KLiAgVTe4 (I-4)

This crystal was modelled from KNa2VSe4 (I-42m) by replacing 50% of the Na by Li in an ordered pattern, then replacing Se by Te, then replacing Na by Ag.

How was it computed?
We optimised the atoms and lattice with plane-wave r2SCAN in our DFT code, keeping the symmetry. For comparison we relaxed it with the hybrid HSE06 (our DFT code), PBEsol (our DFT code) and the machine-learned potential PET-MAD-S 1.6+D3(BJ).

Computing times, on virtual CPUs of a shared AMD EPYC server
Method | k-points | One run
r2SCAN (our DFT code) | 5×5×5 | 63 s on 1 CPU
PBEsol (our DFT code) | 5×5×5 | 35 s on 1 CPU
r2SCAN+SOC (our DFT code) | 5×5×5 | 2.2 min on 2 CPUs
SCAN+rVV10 (VASP) | 5×5×5 | not given
r2SCANh (our DFT code) | 2×2×2 | 68 s on 1 CPU
HSE06 (our DFT code) | 2×2×2 | 58 s on 1 CPU
PET-MAD-S 1.6+D3(BJ) | n/a | 1 s on 1 CPU
PBEsol+DMFT (w2dynamics) | 6×6×6 | not given
One run is the wall time to compute the 8-atom cell from scratch, at fixed geometry with those k-points, plus any analysis of its bands, orbitals and charges, which differs between methods. Semilocal runs correct the energies, forces and stresses of r2SCANh (our DFT code) and HSE06 (our DFT code) for a coarse k-mesh, and a single run's time leaves them out. DMFT's k-points and times are for primitive cells, which can have fewer atoms, and one run covers its bands and all the iterations of its loop.

Spin-orbit coupling is left out of the properties listed below, though the crystal holds Te. The HSE06 k-mesh is coarse, which can put its gap about 0.1 eV off.

What does the calculation predict?
Property | r2SCAN | HSE06 | PBEsol | PET-MAD-S 1.6+D3(BJ)
Band gap (eV) | 0.04 | 0.67 | 0.00 | n/a
Formation energy (eV/atom) | −0.566 | −0.545 | −0.381 | −0.565
Volume per atom (Å³) | 32.95 | 33.25 | 31.22 | 31.36
Bulk modulus (GPa) | n/a | n/a | 21 | 24
Harmonic-mean electron mass (m_e) | n/a | 0.494 | n/a | n/a
Harmonic-mean hole mass (m_e) | n/a | 0.38 | n/a | n/a
Shear modulus (GPa) | n/a | n/a | 5 | 9

The r2SCAN gap is so narrow that the bands may be crossed or inverted. Dynamical mean-field theory (PBEsol+DMFT in w2dynamics; U = 4.9 eV and J = 0.64 eV on V d; a static U of 2 eV on Te p) describes the paramagnet at 600 K. Such results depend on U and J, and some true Mott insulators stay metals. The paramagnet is a semimetal, or has a gap too narrow to survive at this temperature. It has no large unscreened d moment.

What is known of its stability?
At 0 K, r2SCAN finds no imaginary vibration at the zone centre.

Where are the atoms?
The crystal is tetragonal (I-4). Its primitive cell in POSCAR format:
KLiAgVTe4
1.0
-3.743 3.743 4.7038
3.743 -3.743 4.7038
3.743 3.743 -4.7038
Li Ag K V Te
1 1 1 1 4
Direct
0.75 0.25 0.5
0.25 0.75 0.5
0 0 0
0.5 0.5 0
0.5384 0.5435 0.3874
0.4565 0.8439 0.9949
0.1561 0.151 0.6126
0.849 0.4616 0.0051

K has 8 Te at 3.55 to 3.86 Å; Li has 4 Te at 2.89 Å; V has 4 Te at 2.50 Å.